Trigonal Be2Cd3S3Te2 from first principles

Be2Cd3S3Te2 was derived from Mg2Cd3S3Te2 (R3m; itself made from CdS by substitution) by replacing Mg by Be.

How was it computed?
r2SCAN: meta-GGA DFT, gave the structure
HSE06: hybrid DFT, relaxed for itself

Computing times, on virtual CPUs of a shared AMD EPYC server
Method | k-points | One run
r2SCAN | 7×7×7 | 3.8 min on 1 CPU
r2SCAN+rVV10+SOC | 7×7×7 | 3.7 min on 4 CPUs
HSE06 | 4×4×4 | 3.6 min on 2 CPUs
One run is the wall time to compute the 10-atom cell from scratch, at fixed geometry with those k-points, plus any analysis of its bands, orbitals and charges, which differs between methods. Semilocal runs correct the energies, forces and stresses of HSE06 for a coarse k-mesh, and a single run's time leaves them out.

A machine-learned potential finds that this structure, once disturbed, distorts and gains at least 34 meV per atom. Spin-orbit coupling is left out of the properties listed below, though the crystal holds Te. The formation energy's elemental references include the S8 molecule. The HSE06 k-mesh is coarse, which can put its gap about 0.1 eV off.

What does the calculation predict?
Property | Method and value
Band gap (eV) | r2SCAN gives 0.49, HSE06 gives 0.88
Formation energy (eV/atom) | r2SCAN gives −0.623, HSE06 gives −0.606
Volume per atom (Å³) | r2SCAN gives 24.38, HSE06 gives 24.31
Harmonic-mean electron mass (m_e) | r2SCAN gives 0.183, HSE06 gives 0.196

In r2SCAN the valence edge is mainly Te p; the conduction edge is mainly Cd s and S s. PBEsol in a DFT program disagrees on the band gap, giving 0.02 eV. r2SCAN+rVV10+SOC in a DFT program disagrees on the band gap, giving 0.18 eV.

What is known of its stability?
At 0 K, r2SCAN finds no imaginary vibration at the zone centre, though the machine-learned potential PET-OMat-S finds it unstable, with imaginary vibration in a supercell of 40 atoms (down to 132i cm⁻¹).

Where are the atoms?
data_Be2Cd3S3Te2
_symmetry_space_group_name_H-M 'R3m'
_symmetry_Int_Tables_number 160
_cell_length_a 4.068
_cell_length_b 4.068
_cell_length_c 51.046
_cell_angle_alpha 90
_cell_angle_beta 90
_cell_angle_gamma 120
loop_
_atom_site_label
_atom_site_fract_x
_atom_site_fract_y
_atom_site_fract_z
Be1 0 0 0.0074
Be2 0 0 0.3927
S1 0 0 0.0481
S2 0 0 0.8493
S3 0 0 0.2505
Cd1 0 0 0.8005
Cd2 0 0 0.2012
Cd3 0 0 0.6028
Te1 0 0 0.4398
Te2 0 0 0.6576